Relaxed structures: Pb2ZrTiO6

Biaxial strain was applied to Pb2ZrTiO6 in the (001) plane. Positive strain is tensile. Indices refer to the conventional cell of the ordered crystal (Pmm2). On the tetragonal axes of the simpler crystal in which Ti and Zr aren't told apart, (001) is of the type {001}. The atoms and the rest of the lattice relaxed, so that the only stress is the imposed one.

Pb2ZrTiO6 (Pmm2), +1.2% biaxial strain in the (001) plane, relaxed in PBE (Quantum ESPRESSO):
{"group": "Pmm2", "cell": {"a": 4.073, "b": 8.066, "c": 4.362}, "sites": [["O", "1a", 0, 0, 0.508], ["O", "1b", 0, 0.5, 0.5168], ["O", "1c", 0.5, 0, 0.0172], ["O", "1d", 0.5, 0.5, 0.9795], ["O", "2h", 0.5, 0.2385, 0.5131], ["Pb", "2g", 0, 0.2412, 0.862], ["Ti", "1c", 0.5, 0, 0.4184], ["Zr", "1d", 0.5, 0.5, 0.4295]]}

Pb2ZrTiO6 (Pmm2), +2.4% biaxial strain in the (001) plane, relaxed in PBE (Quantum ESPRESSO):
{"group": "Pmm2", "cell": {"a": 4.122, "b": 8.162, "c": 4.274}, "sites": [["O", "1a", 0, 0, 0.5075], ["O", "1b", 0, 0.5, 0.5122], ["O", "1c", 0.5, 0, 0.0129], ["O", "1d", 0.5, 0.5, 0.9768], ["O", "2h", 0.5, 0.2381, 0.511], ["Pb", "2g", 0, 0.2405, 0.8634], ["Ti", "1c", 0.5, 0, 0.4228], ["Zr", "1d", 0.5, 0.5, 0.4384]]}

Pb2ZrTiO6 (Pmm2), +3.6% biaxial strain in the (001) plane, relaxed in PBE (Quantum ESPRESSO):
{"group": "Pmm2", "cell": {"a": 4.17, "b": 8.257, "c": 4.213}, "sites": [["O", "1a", 0, 0, 0.5078], ["O", "1b", 0, 0.5, 0.5086], ["O", "1c", 0.5, 0, 0.0108], ["O", "1d", 0.5, 0.5, 0.976], ["O", "2h", 0.5, 0.2377, 0.5099], ["Pb", "2g", 0, 0.2399, 0.8624], ["Ti", "1c", 0.5, 0, 0.4264], ["Zr", "1d", 0.5, 0.5, 0.4455]]}

Pb2ZrTiO6 (Pmm2), +3.6% biaxial strain in the (001) plane, other dimensions held, relaxed in PBE (Quantum ESPRESSO):
{"group": "Pmm2", "cell": {"a": 4.17, "b": 8.257, "c": 4.487}, "sites": [["O", "1a", 0, 0, 0.5149], ["O", "1b", 0, 0.5, 0.516], ["O", "1c", 0.5, 0, 0.0354], ["O", "1d", 0.5, 0.5, 0.9957], ["O", "2h", 0.5, 0.2385, 0.5164], ["Pb", "2g", 0, 0.2416, 0.8393], ["Ti", "1c", 0.5, 0, 0.4197], ["Zr", "1d", 0.5, 0.5, 0.4265]]}
